Crystal record: CsLaNF (R3m)

The starting structure is that of BaO (Fm-3m), with Ba replaced by equal parts of Cs and La and O replaced by equal parts of N and F in one ordered arrangement.

Structure relaxed by PBE in the program VASP. Also run on that structure: the hybrid PBE0@PBE (GPAW) and r2SCAN (VASP). Relaxed separately: the machine-learned potential PET-MAD-S 1.6+D3(BJ).

Computing times, on virtual CPUs of a shared server
Method | k-points | One run
PBE (VASP) | 9×9×9 | not given
r2SCAN (VASP) | 9×9×9 | not given
PBE0@PBE (GPAW) | 5×5×5 | 17 min on 2 CPUs
PET-MAD-S 1.6+D3(BJ) | n/a | under 1 s on 1 CPU
One run is the wall time to compute the 4-atom cell from scratch, at fixed geometry with those k-points, plus any analysis of its bands, orbitals and charges, which differs between methods.

The PBE0@PBE k-mesh misses a band edge, which was reached by a step of 0.24 eV along the PBE bands.

Property | Method and value
Band gap (eV) | PBE gives 1.50, PBE0@PBE gives 3.25, r2SCAN gives 1.69
Formation energy (eV/atom) | PBE gives −1.819, PET-MAD-S 1.6+D3(BJ) gives −2.123
Volume per atom (Å³) | PBE gives 23.07, PET-MAD-S 1.6+D3(BJ) gives 22.17
Bulk modulus (GPa) | PBE gives 49, PET-MAD-S 1.6+D3(BJ) gives 53
Harmonic-mean electron mass (m_e) | PBE gives 0.698
Shear modulus (GPa) | PBE gives 21, PET-MAD-S 1.6+D3(BJ) gives 26

In PBE the gap is nearly direct; the valence edge is mainly N p; the conduction edge is mainly Cs d and La d.

At 0 K, PBE finds no imaginary vibration at the zone centre.

The crystal is trigonal (R3m). Its primitive cell in JSON:
{"lattice_angstrom": [[1.9274, 3.3384, 0.0], [-3.8549, 0.0, 0.0], [0.0, -2.2256, 7.1699]], "species": ["N", "F", "Cs", "La"], "fractional": [[0.5573, 0.7787, 0.336], [0.4662, 0.2331, 0.6993], [0.0006, 0.0003, 0.0009], [0.9758, 0.4879, 0.4638]]}

Cs has 3 F at 3.10 and 3 N at 3.28 Å; La has 3 F at 2.79 and 3 N at 2.41 Å.